MoPt2Pd2 (C2/m)

MoPt2Pd2 was modelled from WPt2Pd2 (C2/m) by replacing W by Mo.

Method
VASP relaxed the cell in r2SCAN, with PBE PAW potentials (Mo_sv, Pd, Pt), a 450 eV cutoff, Gaussian smearing of 0.1 eV. That geometry also served for GAM (VASP). A copy was also relaxed with PBEsol (VASP) and the machine-learned potential MACE-MPA-0.

Computing times, on virtual CPUs of a shared Intel Xeon server
Method | k-points | One run
r2SCAN (VASP) | 11×11×8 | not given
r2SCAN (GPAW) | 11×11×8 | 5.8 min on 8 CPUs
PBEsol (VASP) | 11×11×8 | not given
GAM (VASP) | 11×11×8 | not given
MACE-MPA-0 | n/a | under 1 s on 1 CPU
One run is the wall time to compute the 5-atom cell from scratch, at fixed geometry with those k-points, plus any analysis of its bands, orbitals and charges, which differs between methods.

GAM is a nonseparable gradient functional of the Minnesota family, made for molecules, including those with transition metals. The density of states is a broadened average over interpolated bands, and can be 20% or more from the value at the Fermi level itself.

Structure
Monoclinic, C2/m (No. 12), with a = 8.757 Å, b = 3.886 Å, c = 6.181 Å, β = 134.4°
Pd 4i (0.203, 0, 0.599)
Mo 2a (0, 0, 0)
Pt 4i (0.399, 0, 0.191)

Properties
Property | r2SCAN | PBEsol | MACE-MPA-0 | GAM
Formation energy (eV/atom) | −0.213 | −0.233 | −0.208 | n/a
Volume per atom (Å³) | 15.04 | 14.70 | 15.32 | n/a
Bulk modulus (GPa) | n/a | n/a | 245 | n/a
Density of states within 0.4 eV of E_F (states/eV per atom) | 0.77 | 0.81 | n/a | 0.84

It has no band gap in r2SCAN, and the states at the Fermi level are mainly Pt d, Pd d and Mo d.

Stability
At 0 K, MACE-MPA-0 finds no imaginary vibration in a supercell of 40 atoms.